Computed properties of Fe5CoPt4 (Cmmm)

This crystal was modelled from Fe5CoNi4 (Cmmm; itself made from NiFe by substitution) by replacing Ni by Pt.

How was it computed?
The geometry is from PBEsol (Quantum ESPRESSO, 45 Ry cutoff) under symmetry constraints. Single-point runs followed with r2SCAN (VASP) and mBEEF (VASP). Values from the machine-learned potential SevenNet-l3i5 follow a separate relaxation.

Computing times, on virtual CPUs of a shared Intel Xeon server
Method | k-points | One run
PBEsol (Quantum ESPRESSO) | 9×9×9 | 8.2 min on 16 CPUs
r2SCAN (VASP) | 9×9×9 | not given
mBEEF (VASP) | 9×9×9 | not given
SevenNet-l3i5 | n/a | under 1 s on 1 CPU
PBEsol+DMFT (w2dynamics) | 10×10×10 | not given
One run is the wall time to compute the 10-atom cell from scratch, at fixed geometry with those k-points, plus any analysis of its bands, orbitals and charges, which differs between methods. DMFT's k-points and times are for primitive cells, which can have fewer atoms, and one run covers its bands and all the iterations of its loop.

mBEEF is a meta-GGA that was fitted to molecules, solids and adsorption together. The density of states is a broadened average over interpolated bands, and can be 20% or more from the value at the Fermi level itself. The spins were started parallel, and another order may lie lower.

Where are the atoms?
data_Fe5CoPt4
_symmetry_space_group_name_H-M 'Cmmm'
_symmetry_Int_Tables_number 65
_cell_length_a 3.763
_cell_length_b 18.63
_cell_length_c 3.677
_cell_angle_alpha 90
_cell_angle_beta 90
_cell_angle_gamma 90
loop_
_atom_site_label
_atom_site_fract_x
_atom_site_fract_y
_atom_site_fract_z
Fe1 0 0.0932 0
Fe2 0 0.5 0
Fe3 0 0.3013 0
Co1 0 0 0.5
Pt1 0 0.4043 0.5
Pt2 0 0.1986 0.5

What is known of its stability?
At 0 K, SevenNet-l3i5 finds it unstable, with imaginary vibration at the zone centre (down to 35i cm⁻¹).

What does the calculation predict?
Property | PBEsol | SevenNet-l3i5 | r2SCAN | mBEEF
Formation energy (eV/atom) | −0.164 | −0.250 | n/a | n/a
Spin moment per atom (μB) | 1.69 | n/a | 1.84 | 1.83
Volume per atom (Å³) | 12.89 | 13.40 | n/a | n/a
Density of states at E_F (states/eV per atom) | 0.80 | n/a | 0.71 | 0.73

It has no band gap in PBEsol, and the states at the Fermi level are mainly Fe d and Pt d. Dynamical mean-field theory (PBEsol+DMFT in w2dynamics; U = 7.3 eV and J = 0.88 eV on Co d; U = 6.6 eV and J = 0.82 eV on Fe d) describes the paramagnet at 600 K. Such results depend on U and J. The paramagnet is a bad metal, in which d electrons of Fe scatter too strongly to form quasiparticles, so it has no mass enhancement. It has unscreened d moments of up to 2.5 μB.